Relaxed structures: AgInSn

In AgInSn, every In atom was replaced by Mg, Cd or Sb. Each began in the structure of AgInSn, and the atoms and the lattice relaxed within its symmetry.

AgInSn (I4mm), relaxed in r2SCAN (our DFT code):
{"group": "I4mm", "cell": {"a": 3.247, "c": 13.047}, "sites": [["Ag", "2a", 0, 0, 0.0011], ["In", "2a", 0, 0, 0.6513], ["Sn", "2a", 0, 0, 0.345]]}

AgInSn (I4mm), relaxed in BEEF-vdW (VASP):
{"group": "I4mm", "cell": {"a": 3.377, "c": 12.996}, "sites": [["Ag", "2a", 0, 0, 0.9994], ["In", "2a", 0, 0, 0.6527], ["Sn", "2a", 0, 0, 0.3452]]}

AgInSn (I4mm), relaxed in r2SCAN+SOC (our DFT code):
{"group": "I4mm", "cell": {"a": 3.25, "c": 13.01}, "sites": [["Ag", "2a", 0, 0, 0.0012], ["In", "2a", 0, 0, 0.6512], ["Sn", "2a", 0, 0, 0.3449]]}

AgInSn (I4mm), relaxed in HSE06 (our DFT code):
{"group": "I4mm", "cell": {"a": 3.282, "c": 12.929}, "sites": [["Ag", "2a", 0, 0, 0.0005], ["In", "2a", 0, 0, 0.6535], ["Sn", "2a", 0, 0, 0.3433]]}

AgInSn (I4mm), relaxed in LDA (SIESTA):
{"group": "I4mm", "cell": {"a": 3.202, "c": 12.685}, "sites": [["Ag", "2a", 0, 0, 0.0013], ["In", "2a", 0, 0, 0.6496], ["Sn", "2a", 0, 0, 0.3464]]}

AgMgSn (I4mm), relaxed in PBEsol (our DFT code):
{"group": "I4mm", "cell": {"a": 3.182, "c": 12.295}, "sites": [["Ag", "2a", 0, 0, 0.008], ["Mg", "2a", 0, 0, 0.65], ["Sn", "2a", 0, 0, 0.3393]]}

AgMgSn (I4mm), relaxed in BEEF-vdW (VASP):
{"group": "I4mm", "cell": {"a": 3.291, "c": 12.402}, "sites": [["Ag", "2a", 0, 0, 0.0112], ["Mg", "2a", 0, 0, 0.6511], ["Sn", "2a", 0, 0, 0.3349]]}

AgMgSn (I4mm), relaxed in r2SCAN+SOC (our DFT code):
{"group": "I4mm", "cell": {"a": 3.19, "c": 12.463}, "sites": [["Ag", "2a", 0, 0, 0.0095], ["Mg", "2a", 0, 0, 0.6518], ["Sn", "2a", 0, 0, 0.3361]]}

AgMgSn (I4mm), relaxed in HSE06 (our DFT code) (doubtful: it relaxed to a cell whose proportions differ from the given one's by over 8%):
{"group": "I4mm", "cell": {"a": 3.12, "c": 13.29}, "sites": [["Ag", "2a", 0, 0, 0.0097], ["Mg", "2a", 0, 0, 0.649], ["Sn", "2a", 0, 0, 0.3386]]}

AgMgSn (I4mm), relaxed in LDA (SIESTA):
{"group": "I4mm", "cell": {"a": 3.141, "c": 12.196}, "sites": [["Ag", "2a", 0, 0, 0.0092], ["Mg", "2a", 0, 0, 0.649], ["Sn", "2a", 0, 0, 0.3391]]}

AgCdSn (I4mm), relaxed in PBEsol (our DFT code):
{"group": "I4mm", "cell": {"a": 3.151, "c": 12.817}, "sites": [["Ag", "2a", 0, 0, 0.0048], ["Cd", "2a", 0, 0, 0.6509], ["Sn", "2a", 0, 0, 0.3416]]}

AgCdSn (I4mm), relaxed in BEEF-vdW (VASP):
{"group": "I4mm", "cell": {"a": 3.265, "c": 13.23}, "sites": [["Ag", "2a", 0, 0, 0.0038], ["Cd", "2a", 0, 0, 0.6522], ["Sn", "2a", 0, 0, 0.3413]]}

AgCdSn (I4mm), relaxed in r2SCAN+SOC (our DFT code):
{"group": "I4mm", "cell": {"a": 3.176, "c": 13.015}, "sites": [["Ag", "2a", 0, 0, 0.0057], ["Cd", "2a", 0, 0, 0.651], ["Sn", "2a", 0, 0, 0.3407]]}

AgCdSn (I4mm), relaxed in HSE06 (our DFT code):
{"group": "I4mm", "cell": {"a": 3.124, "c": 13.697}, "sites": [["Ag", "2a", 0, 0, 0.0056], ["Cd", "2a", 0, 0, 0.6496], ["Sn", "2a", 0, 0, 0.3421]]}

AgCdSn (I4mm), relaxed in LDA (SIESTA):
{"group": "I4mm", "cell": {"a": 3.105, "c": 12.668}, "sites": [["Ag", "2a", 0, 0, 0.0068], ["Cd", "2a", 0, 0, 0.6496], ["Sn", "2a", 0, 0, 0.3409]]}

AgSbSn (I4mm), unstable to distortion according to a learned potential, relaxed in PBEsol (our DFT code):
{"group": "I4mm", "cell": {"a": 3.29, "c": 12.776}, "sites": [["Ag", "2a", 0, 0, 0.9993], ["Sb", "2a", 0, 0, 0.6489], ["Sn", "2a", 0, 0, 0.3491]]}

AgSbSn (I4mm), unstable to distortion according to a learned potential, relaxed in BEEF-vdW (VASP):
{"group": "I4mm", "cell": {"a": 3.374, "c": 13.279}, "sites": [["Ag", "2a", 0, 0, 0], ["Sb", "2a", 0, 0, 0.6491], ["Sn", "2a", 0, 0, 0.3482]]}

AgSbSn (I4mm), unstable to distortion according to a learned potential, relaxed in r2SCAN+SOC (our DFT code):
{"group": "I4mm", "cell": {"a": 3.24, "c": 13.911}, "sites": [["Ag", "2a", 0, 0, 0.9985], ["Sb", "2a", 0, 0, 0.6448], ["Sn", "2a", 0, 0, 0.354]]}

AgSbSn (I4mm), unstable to distortion according to a learned potential, relaxed in HSE06 (our DFT code) (doubtful: it relaxed to a cell whose proportions differ from the given one's by over 8%):
{"group": "I4mm", "cell": {"a": 3.171, "c": 14.349}, "sites": [["Ag", "2a", 0, 0, 0.9996], ["Sb", "2a", 0, 0, 0.6476], ["Sn", "2a", 0, 0, 0.3501]]}

AgSbSn (I4mm), unstable to distortion according to a learned potential, relaxed in LDA (SIESTA):
{"group": "I4mm", "cell": {"a": 3.269, "c": 12.769}, "sites": [["Ag", "2a", 0, 0, 0.9985], ["Sb", "2a", 0, 0, 0.6474], ["Sn", "2a", 0, 0, 0.3514]]}

AgMgSn (I4mm), held on the lattice of AgInSn, relaxed in r2SCAN (our DFT code):
{"group": "I4mm", "cell": {"a": 3.247, "c": 13.048}, "sites": [["Ag", "2a", 0, 0, 0.01], ["Mg", "2a", 0, 0, 0.6504], ["Sn", "2a", 0, 0, 0.3369]]}

AgMgSn (I4mm), held on the lattice of AgInSn, relaxed in PBEsol (our DFT code):
{"group": "I4mm", "cell": {"a": 3.254, "c": 12.616}, "sites": [["Ag", "2a", 0, 0, 0.0078], ["Mg", "2a", 0, 0, 0.6474], ["Sn", "2a", 0, 0, 0.3421]]}

AgMgSn (I4mm), held on the lattice of AgInSn, relaxed in BEEF-vdW (VASP):
{"group": "I4mm", "cell": {"a": 3.377, "c": 12.996}, "sites": [["Ag", "2a", 0, 0, 0.0121], ["Mg", "2a", 0, 0, 0.6492], ["Sn", "2a", 0, 0, 0.336]]}

AgMgSn (I4mm), held on the lattice of AgInSn, relaxed in r2SCAN+SOC (our DFT code):
{"group": "I4mm", "cell": {"a": 3.249, "c": 13.012}, "sites": [["Ag", "2a", 0, 0, 0.01], ["Mg", "2a", 0, 0, 0.6504], ["Sn", "2a", 0, 0, 0.3369]]}

AgMgSn (I4mm), held on the lattice of AgInSn, relaxed in HSE06 (our DFT code):
{"group": "I4mm", "cell": {"a": 3.281, "c": 12.939}, "sites": [["Ag", "2a", 0, 0, 0.0092], ["Mg", "2a", 0, 0, 0.6471], ["Sn", "2a", 0, 0, 0.3409]]}

AgMgSn (I4mm), held on the lattice of AgInSn, relaxed in LDA (SIESTA):
{"group": "I4mm", "cell": {"a": 3.202, "c": 12.684}, "sites": [["Ag", "2a", 0, 0, 0.0089], ["Mg", "2a", 0, 0, 0.6457], ["Sn", "2a", 0, 0, 0.3426]]}
